Relaxed structures: Cs2HgBiF6

Hydrostatic pressure was applied to Cs2HgBiF6. The atoms and the lattice relaxed at each pressure.

Cs2HgBiF6 (Fm-3m), at 1 GPa, relaxed in PBEsol (VASP):
{"group": "Fm-3m", "cell": {"a": 9.487}, "sites": [["Bi", "4a", 0, 0, 0], ["Cs", "8c", 0.25, 0.25, 0.25], ["F", "24e", 0, 0, 0.2355], ["Hg", "4b", 0, 0, 0.5]]}

Cs2HgBiF6 (Fm-3m), at 2 GPa, relaxed in PBEsol (VASP):
{"group": "Fm-3m", "cell": {"a": 9.417}, "sites": [["Bi", "4a", 0, 0, 0], ["Cs", "8c", 0.25, 0.25, 0.25], ["F", "24e", 0, 0, 0.2366], ["Hg", "4b", 0, 0, 0.5]]}

Cs2HgBiF6 (Fm-3m), at 3 GPa, relaxed in PBEsol (VASP):
{"group": "Fm-3m", "cell": {"a": 9.354}, "sites": [["Bi", "4a", 0, 0, 0], ["Cs", "8c", 0.25, 0.25, 0.25], ["F", "24e", 0, 0, 0.2375], ["Hg", "4b", 0, 0, 0.5]]}

Cs2HgBiF6 (Fm-3m), at 4 GPa, relaxed in PBEsol (VASP):
{"group": "Fm-3m", "cell": {"a": 9.298}, "sites": [["Bi", "4a", 0, 0, 0], ["Cs", "8c", 0.25, 0.25, 0.25], ["F", "24e", 0, 0, 0.2383], ["Hg", "4b", 0, 0, 0.5]]}
